Relaxed structures: TaWTi2N4

A uniaxial stress strained TaWTi2N4 along [0001]. Positive strain is tensile. The atoms and the rest of the lattice relaxed, so that the only stress is the imposed one.

TaWTi2N4 (P3m1), +0.8% uniaxial strain along [0001], relaxed in PBEsol (VASP):
{"group": "P3m1", "cell": {"a": 2.872, "c": 22.317}, "sites": [["N", "1b", "1/3", "2/3", 0.197], ["N", "1b", "1/3", "2/3", 0.4344], ["N", "1b", "1/3", "2/3", 0.6836], ["N", "1b", "1/3", "2/3", 0.9345], ["N", "1c", "2/3", "1/3", 0.066], ["N", "1c", "2/3", "1/3", 0.3169], ["N", "1c", "2/3", "1/3", 0.5554], ["N", "1c", "2/3", "1/3", 0.8122], ["Ta", "1a", 0, 0, 0.1322], ["Ta", "1a", 0, 0, 0.9994], ["Ti", "1a", 0, 0, 0.2579], ["Ti", "1a", 0, 0, 0.3755], ["Ti", "1a", 0, 0, 0.4944], ["Ti", "1a", 0, 0, 0.8731], ["W", "1a", 0, 0, 0.619], ["W", "1a", 0, 0, 0.7484]]}

TaWTi2N4 (P3m1), +1.6% uniaxial strain along [0001], relaxed in PBEsol (VASP):
{"group": "P3m1", "cell": {"a": 2.867, "c": 22.494}, "sites": [["N", "1b", "1/3", "2/3", 0.1967], ["N", "1b", "1/3", "2/3", 0.4345], ["N", "1b", "1/3", "2/3", 0.6838], ["N", "1b", "1/3", "2/3", 0.9346], ["N", "1c", "2/3", "1/3", 0.0659], ["N", "1c", "2/3", "1/3", 0.3168], ["N", "1c", "2/3", "1/3", 0.5556], ["N", "1c", "2/3", "1/3", 0.8122], ["Ta", "1a", 0, 0, 0.132], ["Ta", "1a", 0, 0, 0.9994], ["Ti", "1a", 0, 0, 0.2578], ["Ti", "1a", 0, 0, 0.3754], ["Ti", "1a", 0, 0, 0.4945], ["Ti", "1a", 0, 0, 0.8732], ["W", "1a", 0, 0, 0.6191], ["W", "1a", 0, 0, 0.7485]]}

TaWTi2N4 (P3m1), +2.4% uniaxial strain along [0001], relaxed in PBEsol (VASP):
{"group": "P3m1", "cell": {"a": 2.862, "c": 22.672}, "sites": [["N", "1b", "1/3", "2/3", 0.1965], ["N", "1b", "1/3", "2/3", 0.4345], ["N", "1b", "1/3", "2/3", 0.6839], ["N", "1b", "1/3", "2/3", 0.9346], ["N", "1c", "2/3", "1/3", 0.0659], ["N", "1c", "2/3", "1/3", 0.3167], ["N", "1c", "2/3", "1/3", 0.5558], ["N", "1c", "2/3", "1/3", 0.8122], ["Ta", "1a", 0, 0, 0.1319], ["Ta", "1a", 0, 0, 0.9994], ["Ti", "1a", 0, 0, 0.2576], ["Ti", "1a", 0, 0, 0.3754], ["Ti", "1a", 0, 0, 0.4945], ["Ti", "1a", 0, 0, 0.8733], ["W", "1a", 0, 0, 0.6192], ["W", "1a", 0, 0, 0.7486]]}

TaWTi2N4 (P3m1), +2.4% uniaxial strain along [0001], other dimensions held, relaxed in PBEsol (VASP):
{"group": "P3m1", "cell": {"a": 2.878, "c": 22.672}, "sites": [["N", "1b", "1/3", "2/3", 0.1964], ["N", "1b", "1/3", "2/3", 0.4345], ["N", "1b", "1/3", "2/3", 0.6838], ["N", "1b", "1/3", "2/3", 0.9347], ["N", "1c", "2/3", "1/3", 0.0659], ["N", "1c", "2/3", "1/3", 0.3167], ["N", "1c", "2/3", "1/3", 0.5559], ["N", "1c", "2/3", "1/3", 0.812], ["Ta", "1a", 0, 0, 0.1319], ["Ta", "1a", 0, 0, 0.9994], ["Ti", "1a", 0, 0, 0.2577], ["Ti", "1a", 0, 0, 0.3754], ["Ti", "1a", 0, 0, 0.4946], ["Ti", "1a", 0, 0, 0.8732], ["W", "1a", 0, 0, 0.6192], ["W", "1a", 0, 0, 0.7485]]}
